Tetragonal Hf2RhAu from first principles

This crystal was modelled from Hf2RhZn (P4/mmm) by replacing Zn by Au.

How was it computed?
r2SCAN: meta-GGA DFT (our DFT code), gave the structure
HSE06: hybrid DFT (our DFT code), at the r2SCAN geometry
PBEsol: plane-wave DFT (our DFT code), relaxed for itself
PET-OMAD-S: machine-learned potential, relaxed for itself

Computing times, on virtual CPUs of a shared AMD EPYC server
Method | k-points | One run
r2SCAN (our DFT code) | 12×12×6 | 54 s on 1 CPU
r2SCAN (VASP) | 12×12×6 | not given
PBEsol (our DFT code) | 12×12×6 | 89 s on 1 CPU
rMGGAC (VASP) | 12×12×6 | not given
r2SCAN+SOC (our DFT code) | 12×12×6 | 74 s on 2 CPUs
HSE06 (our DFT code) | 10×10×5 | 50 s on 4 CPUs
HISS (our DFT code) | 10×10×5 | 47 s on 4 CPUs
PET-OMAD-S | n/a | under 1 s on 1 CPU
One run is the wall time to compute the 4-atom cell from scratch, at fixed geometry with those k-points, plus any analysis of its bands, orbitals and charges, which differs between methods.

A machine-learned potential finds that this structure, once disturbed, distorts and gains at least 6 meV per atom. The Fermi velocity is from interpolated bands, which at times puts it 10 to 20% too low. HSE06 tends to make a metal's bands too wide and its moments too large, so a GGA is often nearer to measurement. The density of states is a broadened average over interpolated bands, and can be 20% or more from the value at the Fermi level itself.

Where are the atoms?
data_Hf2RhAu
_symmetry_space_group_name_H-M 'P4/mmm'
_symmetry_Int_Tables_number 123
_cell_length_a 3.207
_cell_length_b 3.207
_cell_length_c 7.114
_cell_angle_alpha 90
_cell_angle_beta 90
_cell_angle_gamma 90
loop_
_atom_site_label
_atom_site_fract_x
_atom_site_fract_y
_atom_site_fract_z
Au1 0.5 0.5 0.5
Rh1 0.5 0.5 0
Hf1 0 0 0.2344

What does the calculation predict?
Property | r2SCAN | HSE06 | PBEsol | PET-OMAD-S
Formation energy (eV/atom) | −0.648 | n/a | −0.633 | −0.635
Volume per atom (Å³) | 18.29 | n/a | 17.87 | 17.76
Bulk modulus (GPa) | n/a | n/a | 167 | 152
Density of states at E_F (states/eV per atom) | 0.79 | 0.66 | 0.82 | n/a
Shear modulus (GPa) | n/a | n/a | 29 | 33
Debye temperature from elasticity (K) | n/a | n/a | 178 | 188
Highest phonon at Γ (cm⁻¹) | n/a | n/a | 146 | 139
Mean Fermi velocity (10⁵ m/s) | 4.8 | 5.2 | 4.4 | n/a

It has no band gap in r2SCAN. It has none in HSE06 or HISS either.

What is known of its stability?
At 0 K, PBEsol finds no imaginary vibration at the zone centre.